Relaxed structures: H8Fe3P2O12

In H8Fe3P2O12, every Fe atom was replaced by Mn, Co, Ni or Zn. Each began in the structure of H8Fe3P2O12, and the atoms and the lattice relaxed within its symmetry.

H8Fe3P2O12 (P21/c), spin-polarized, relaxed in HSE06 (our DFT code):
{"group": "P2_1/c", "cell": {"a": 9.319, "b": 4.708, "c": 10.553, "beta": 100.02}, "sites": [["Fe", "2a", 0, 0, 0], ["Fe", "4e", 0.328, 0.572, 0.6682], ["H", "4e", 0.0557, 0.5735, 0.1446], ["H", "4e", 0.0892, 0.7071, 0.7601], ["H", "4e", 0.3897, 0.0686, 0.828], ["H", "4e", 0.4412, 0.7041, 0.4062], ["O", "4e", 0.096, 0.6472, 0.9056], ["O", "4e", 0.0988, 0.7397, 0.6681], ["O", "4e", 0.1981, 0.2102, 0.0273], ["O", "4e", 0.2907, 0.1359, 0.3273], ["O", "4e", 0.3532, 0.6491, 0.0305], ["O", "4e", 0.454, 0.5997, 0.3283], ["P", "4e", 0.2354, 0.032, 0.4487]]}

H8Fe3P2O12 (P21/c), spin-polarized, relaxed in PBEsol (our DFT code):
{"group": "P2_1/c", "cell": {"a": 9.005, "b": 4.724, "c": 10.521, "beta": 101.83}, "sites": [["Fe", "2a", 0, 0, 0], ["Fe", "4e", 0.3249, 0.5721, 0.6643], ["H", "4e", 0.0526, 0.5607, 0.1402], ["H", "4e", 0.0872, 0.7149, 0.759], ["H", "4e", 0.3845, 0.0744, 0.821], ["H", "4e", 0.4387, 0.699, 0.405], ["O", "4e", 0.0902, 0.6554, 0.9009], ["O", "4e", 0.1, 0.7484, 0.6654], ["O", "4e", 0.2017, 0.2186, 0.0275], ["O", "4e", 0.2888, 0.1363, 0.3227], ["O", "4e", 0.3619, 0.6613, 0.0272], ["O", "4e", 0.4511, 0.6001, 0.323], ["P", "4e", 0.2376, 0.0269, 0.4459]]}

H8Fe3P2O12 (P21/c), spin-polarized, relaxed in r2SCAN (our DFT code):
{"group": "P2_1/c", "cell": {"a": 9.246, "b": 4.683, "c": 10.503, "beta": 100.68}, "sites": [["Fe", "2a", 0, 0, 0], ["Fe", "4e", 0.3284, 0.5733, 0.6705], ["H", "4e", 0.058, 0.5656, 0.1448], ["H", "4e", 0.0899, 0.7141, 0.7619], ["H", "4e", 0.3887, 0.0637, 0.828], ["H", "4e", 0.4454, 0.7089, 0.4076], ["O", "4e", 0.0972, 0.6522, 0.9071], ["O", "4e", 0.1, 0.7449, 0.669], ["O", "4e", 0.1985, 0.2095, 0.0298], ["O", "4e", 0.2903, 0.1394, 0.328], ["O", "4e", 0.3581, 0.6472, 0.0338], ["O", "4e", 0.4542, 0.6055, 0.3276], ["P", "4e", 0.237, 0.0323, 0.4506]]}

H8Fe3P2O12 (P21/c), spin-polarized, relaxed in r2SCAN+rVV10 (our DFT code):
{"group": "P2_1/c", "cell": {"a": 9.177, "b": 4.657, "c": 10.469, "beta": 101.17}, "sites": [["Fe", "2a", 0, 0, 0], ["Fe", "4e", 0.3295, 0.5736, 0.6718], ["H", "4e", 0.0593, 0.5604, 0.1448], ["H", "4e", 0.0907, 0.7178, 0.7626], ["H", "4e", 0.387, 0.0615, 0.8284], ["H", "4e", 0.4468, 0.7118, 0.409], ["O", "4e", 0.0978, 0.655, 0.9073], ["O", "4e", 0.1012, 0.7484, 0.6694], ["O", "4e", 0.1993, 0.2102, 0.0318], ["O", "4e", 0.2895, 0.1438, 0.3282], ["O", "4e", 0.3618, 0.6465, 0.0347], ["O", "4e", 0.4535, 0.6088, 0.3278], ["P", "4e", 0.2382, 0.0327, 0.4514]]}

H8Mn3P2O12 (P21/c), spin-polarized, not the ground state, relaxed in PBEsol (our DFT code):
{"group": "P2_1/c", "cell": {"a": 9.236, "b": 4.735, "c": 10.655, "beta": 100.39}, "sites": [["H", "4e", 0.0482, 0.5741, 0.144], ["H", "4e", 0.0905, 0.7052, 0.7619], ["H", "4e", 0.3784, 0.0739, 0.8257], ["H", "4e", 0.4295, 0.7029, 0.4071], ["Mn", "2a", 0, 0, 0], ["Mn", "4e", 0.335, 0.5732, 0.6687], ["O", "4e", 0.0933, 0.6413, 0.904], ["O", "4e", 0.1007, 0.7417, 0.6689], ["O", "4e", 0.2038, 0.2145, 0.032], ["O", "4e", 0.2878, 0.149, 0.3258], ["O", "4e", 0.3586, 0.6545, 0.0231], ["O", "4e", 0.4441, 0.6018, 0.3261], ["P", "4e", 0.2377, 0.0359, 0.4477]]}

H8Mn3P2O12 (P21/c), spin-polarized, not the ground state, relaxed in r2SCAN (our DFT code):
{"group": "P2_1/c", "cell": {"a": 9.325, "b": 4.726, "c": 10.696, "beta": 100.36}, "sites": [["H", "4e", 0.0541, 0.5734, 0.1479], ["H", "4e", 0.0913, 0.7113, 0.7642], ["H", "4e", 0.3825, 0.0651, 0.83], ["H", "4e", 0.4356, 0.7075, 0.4077], ["Mn", "2a", 0, 0, 0], ["Mn", "4e", 0.3324, 0.5676, 0.6707], ["O", "4e", 0.0976, 0.6459, 0.9096], ["O", "4e", 0.1005, 0.743, 0.673], ["O", "4e", 0.2028, 0.2164, 0.0345], ["O", "4e", 0.2873, 0.1478, 0.3309], ["O", "4e", 0.3586, 0.6493, 0.0285], ["O", "4e", 0.4463, 0.606, 0.3285], ["P", "4e", 0.2383, 0.0342, 0.4517]]}

H8Mn3P2O12 (P21/c), spin-polarized, not the ground state, relaxed in r2SCAN+rVV10 (our DFT code):
{"group": "P2_1/c", "cell": {"a": 9.255, "b": 4.699, "c": 10.658, "beta": 100.88}, "sites": [["H", "4e", 0.0552, 0.569, 0.1481], ["H", "4e", 0.092, 0.7146, 0.7655], ["H", "4e", 0.3811, 0.0626, 0.8313], ["H", "4e", 0.4378, 0.7107, 0.41], ["Mn", "2a", 0, 0, 0], ["Mn", "4e", 0.3339, 0.5687, 0.6731], ["O", "4e", 0.0984, 0.6481, 0.9103], ["O", "4e", 0.1016, 0.7458, 0.6739], ["O", "4e", 0.2035, 0.2168, 0.0373], ["O", "4e", 0.2867, 0.1531, 0.3321], ["O", "4e", 0.3625, 0.6477, 0.0303], ["O", "4e", 0.446, 0.6094, 0.3294], ["P", "4e", 0.2397, 0.0353, 0.4533]]}

H8Mn3P2O12 (P21/c), spin-polarized, not the ground state, relaxed in PBEsol+U (SIESTA):
{"group": "P2_1/c", "cell": {"a": 9.126, "b": 4.708, "c": 10.676, "beta": 101.1}, "sites": [["H", "4e", 0.0462, 0.5694, 0.1439], ["H", "4e", 0.0914, 0.704, 0.7617], ["H", "4e", 0.3713, 0.0727, 0.8236], ["H", "4e", 0.4269, 0.7077, 0.4074], ["Mn", "2a", 0, 0, 0], ["Mn", "4e", 0.3393, 0.5815, 0.6705], ["O", "4e", 0.0914, 0.639, 0.9007], ["O", "4e", 0.1036, 0.7451, 0.6686], ["O", "4e", 0.2073, 0.2151, 0.0345], ["O", "4e", 0.2846, 0.1634, 0.3232], ["O", "4e", 0.3643, 0.6549, 0.0175], ["O", "4e", 0.4408, 0.6062, 0.3239], ["P", "4e", 0.2394, 0.0412, 0.4458]]}

H8Co3P2O12 (P21/c), spin-polarized, relaxed in PBEsol (our DFT code):
{"group": "P2_1/c", "cell": {"a": 9.045, "b": 4.571, "c": 10.428, "beta": 101.3}, "sites": [["Co", "2a", 0, 0, 0], ["Co", "4e", 0.3305, 0.5697, 0.6707], ["H", "4e", 0.0595, 0.5655, 0.1417], ["H", "4e", 0.0904, 0.7048, 0.7612], ["H", "4e", 0.3869, 0.0629, 0.8242], ["H", "4e", 0.4465, 0.7202, 0.4059], ["O", "4e", 0.093, 0.655, 0.906], ["O", "4e", 0.1047, 0.7373, 0.6669], ["O", "4e", 0.2005, 0.2076, 0.0373], ["O", "4e", 0.2889, 0.1534, 0.3288], ["O", "4e", 0.3656, 0.6537, 0.033], ["O", "4e", 0.4535, 0.6175, 0.3219], ["P", "4e", 0.2389, 0.0338, 0.4522]]}

H8Co3P2O12 (P21/c), spin-polarized, relaxed in r2SCAN (our DFT code):
{"group": "P2_1/c", "cell": {"a": 9.15, "b": 4.572, "c": 10.478, "beta": 101.01}, "sites": [["Co", "2a", 0, 0, 0], ["Co", "4e", 0.3285, 0.5641, 0.6724], ["H", "4e", 0.0666, 0.566, 0.1458], ["H", "4e", 0.0908, 0.7085, 0.7629], ["H", "4e", 0.3913, 0.0539, 0.8283], ["H", "4e", 0.4523, 0.7254, 0.4057], ["O", "4e", 0.0969, 0.659, 0.9099], ["O", "4e", 0.104, 0.7368, 0.6703], ["O", "4e", 0.1988, 0.2131, 0.0393], ["O", "4e", 0.2884, 0.1517, 0.333], ["O", "4e", 0.3633, 0.6511, 0.0366], ["O", "4e", 0.4562, 0.621, 0.3239], ["P", "4e", 0.2387, 0.0312, 0.455]]}

H8Co3P2O12 (P21/c), spin-polarized, relaxed in r2SCAN+rVV10 (our DFT code):
{"group": "P2_1/c", "cell": {"a": 9.094, "b": 4.537, "c": 10.451, "beta": 101.4}, "sites": [["Co", "2a", 0, 0, 0], ["Co", "4e", 0.3296, 0.5655, 0.6742], ["H", "4e", 0.0692, 0.5602, 0.1462], ["H", "4e", 0.0913, 0.7119, 0.7635], ["H", "4e", 0.3899, 0.052, 0.8288], ["H", "4e", 0.454, 0.7288, 0.4066], ["O", "4e", 0.0976, 0.6623, 0.9099], ["O", "4e", 0.1052, 0.7399, 0.6707], ["O", "4e", 0.1992, 0.2147, 0.0417], ["O", "4e", 0.2875, 0.1571, 0.3335], ["O", "4e", 0.3666, 0.6514, 0.037], ["O", "4e", 0.4557, 0.6244, 0.3238], ["P", "4e", 0.2396, 0.0314, 0.4558]]}

H8Ni3P2O12 (P21/c), spin-polarized, relaxed in PBEsol (our DFT code):
{"group": "P2_1/c", "cell": {"a": 8.822, "b": 4.525, "c": 10.391, "beta": 102.58}, "sites": [["H", "4e", 0.0649, 0.5613, 0.139], ["H", "4e", 0.0899, 0.7009, 0.7576], ["H", "4e", 0.3814, 0.0692, 0.8189], ["H", "4e", 0.4461, 0.7125, 0.4039], ["Ni", "2a", 0, 0, 0], ["Ni", "4e", 0.3337, 0.578, 0.6749], ["O", "4e", 0.0891, 0.6594, 0.9003], ["O", "4e", 0.1086, 0.7348, 0.6635], ["O", "4e", 0.2036, 0.2196, 0.0412], ["O", "4e", 0.2859, 0.1619, 0.3266], ["O", "4e", 0.3711, 0.6691, 0.0267], ["O", "4e", 0.4512, 0.6152, 0.3166], ["P", "4e", 0.2407, 0.0305, 0.4507]]}

H8Ni3P2O12 (P21/c), spin-polarized, relaxed in r2SCAN (our DFT code):
{"group": "P2_1/c", "cell": {"a": 8.918, "b": 4.526, "c": 10.44, "beta": 102.52}, "sites": [["H", "4e", 0.0706, 0.5619, 0.1423], ["H", "4e", 0.0904, 0.7056, 0.7585], ["H", "4e", 0.386, 0.0608, 0.8228], ["H", "4e", 0.4517, 0.7176, 0.4033], ["Ni", "2a", 0, 0, 0], ["Ni", "4e", 0.3314, 0.5737, 0.6754], ["O", "4e", 0.0931, 0.6625, 0.9037], ["O", "4e", 0.1081, 0.7361, 0.6664], ["O", "4e", 0.2022, 0.2208, 0.0411], ["O", "4e", 0.2861, 0.1602, 0.3301], ["O", "4e", 0.3692, 0.6642, 0.0306], ["O", "4e", 0.4533, 0.6185, 0.3186], ["P", "4e", 0.2405, 0.0292, 0.4525]]}

H8Ni3P2O12 (P21/c), spin-polarized, relaxed in r2SCAN+rVV10 (our DFT code):
{"group": "P2_1/c", "cell": {"a": 8.879, "b": 4.494, "c": 10.413, "beta": 102.85}, "sites": [["H", "4e", 0.0742, 0.5565, 0.1426], ["H", "4e", 0.0908, 0.709, 0.759], ["H", "4e", 0.3854, 0.0591, 0.8233], ["H", "4e", 0.4534, 0.7205, 0.4043], ["Ni", "2a", 0, 0, 0], ["Ni", "4e", 0.3321, 0.5725, 0.6762], ["O", "4e", 0.0937, 0.6664, 0.9032], ["O", "4e", 0.1092, 0.7385, 0.6665], ["O", "4e", 0.2022, 0.223, 0.0428], ["O", "4e", 0.285, 0.1643, 0.3303], ["O", "4e", 0.3716, 0.6648, 0.0311], ["O", "4e", 0.4535, 0.6213, 0.3188], ["P", "4e", 0.2411, 0.0286, 0.4528]]}

H8Ni3P2O12 (P21/c), spin-polarized, relaxed in PBEsol+U (SIESTA):
{"group": "P2_1/c", "cell": {"a": 8.748, "b": 4.546, "c": 10.383, "beta": 102.8}, "sites": [["H", "4e", 0.0577, 0.5592, 0.1387], ["H", "4e", 0.0889, 0.7015, 0.7581], ["H", "4e", 0.3758, 0.0711, 0.8182], ["H", "4e", 0.4414, 0.7101, 0.4059], ["Ni", "2a", 0, 0, 0], ["Ni", "4e", 0.3359, 0.5811, 0.6744], ["O", "4e", 0.087, 0.6567, 0.8987], ["O", "4e", 0.1078, 0.7383, 0.6634], ["O", "4e", 0.2061, 0.2175, 0.0402], ["O", "4e", 0.2848, 0.1649, 0.3235], ["O", "4e", 0.3735, 0.6688, 0.0243], ["O", "4e", 0.4482, 0.6144, 0.317], ["P", "4e", 0.2416, 0.0335, 0.4491]]}

H8Zn3P2O12 (P21/c), relaxed in PBEsol (our DFT code):
{"group": "P2_1/c", "cell": {"a": 9.012, "b": 4.653, "c": 10.44, "beta": 101.06}, "sites": [["H", "4e", 0.0517, 0.5719, 0.1396], ["H", "4e", 0.0888, 0.6995, 0.7586], ["H", "4e", 0.3828, 0.0751, 0.8221], ["H", "4e", 0.4384, 0.7043, 0.406], ["O", "4e", 0.0909, 0.6476, 0.9016], ["O", "4e", 0.1021, 0.7361, 0.6641], ["O", "4e", 0.203, 0.2125, 0.0331], ["O", "4e", 0.2897, 0.1491, 0.3239], ["O", "4e", 0.3636, 0.6587, 0.0262], ["O", "4e", 0.4502, 0.6044, 0.3221], ["P", "4e", 0.2389, 0.0335, 0.4481], ["Zn", "2a", 0, 0, 0], ["Zn", "4e", 0.3345, 0.5759, 0.6695]]}

H8Zn3P2O12 (P21/c), relaxed in r2SCAN (our DFT code):
{"group": "P2_1/c", "cell": {"a": 9.096, "b": 4.634, "c": 10.454, "beta": 100.68}, "sites": [["H", "4e", 0.0568, 0.5713, 0.1429], ["H", "4e", 0.0885, 0.7071, 0.7612], ["H", "4e", 0.3901, 0.0666, 0.8266], ["H", "4e", 0.4462, 0.7097, 0.4066], ["O", "4e", 0.0948, 0.6545, 0.9074], ["O", "4e", 0.1005, 0.7375, 0.6681], ["O", "4e", 0.2005, 0.2139, 0.0346], ["O", "4e", 0.2896, 0.1445, 0.3283], ["O", "4e", 0.3619, 0.6544, 0.0325], ["O", "4e", 0.4551, 0.6082, 0.3249], ["P", "4e", 0.2386, 0.0301, 0.4517], ["Zn", "2a", 0, 0, 0], ["Zn", "4e", 0.3296, 0.5669, 0.6697]]}

H8Zn3P2O12 (P21/c), relaxed in r2SCAN+rVV10 (our DFT code):
{"group": "P2_1/c", "cell": {"a": 9.019, "b": 4.601, "c": 10.434, "beta": 101.26}, "sites": [["H", "4e", 0.059, 0.566, 0.1433], ["H", "4e", 0.0897, 0.7105, 0.7621], ["H", "4e", 0.387, 0.0634, 0.8262], ["H", "4e", 0.4475, 0.7135, 0.4071], ["O", "4e", 0.0953, 0.6568, 0.9077], ["O", "4e", 0.1024, 0.7407, 0.6689], ["O", "4e", 0.2014, 0.2143, 0.0373], ["O", "4e", 0.2885, 0.1508, 0.3292], ["O", "4e", 0.3659, 0.6539, 0.0333], ["O", "4e", 0.4532, 0.6129, 0.324], ["P", "4e", 0.24, 0.0314, 0.4529], ["Zn", "2a", 0, 0, 0], ["Zn", "4e", 0.3316, 0.5695, 0.6723]]}

H8Zn3P2O12 (P21/c), relaxed in PBEsol+U (SIESTA):
{"group": "P2_1/c", "cell": {"a": 8.887, "b": 4.618, "c": 10.426, "beta": 101.89}, "sites": [["H", "4e", 0.0502, 0.5635, 0.1385], ["H", "4e", 0.0898, 0.7005, 0.7575], ["H", "4e", 0.3748, 0.0761, 0.8194], ["H", "4e", 0.4355, 0.7068, 0.4067], ["O", "4e", 0.0885, 0.6479, 0.8975], ["O", "4e", 0.1057, 0.7422, 0.663], ["O", "4e", 0.2055, 0.2146, 0.0363], ["O", "4e", 0.2862, 0.1622, 0.3212], ["O", "4e", 0.3695, 0.6613, 0.0213], ["O", "4e", 0.4461, 0.6077, 0.3197], ["P", "4e", 0.24, 0.0372, 0.4465], ["Zn", "2a", 0, 0, 0], ["Zn", "4e", 0.3397, 0.5851, 0.6718]]}
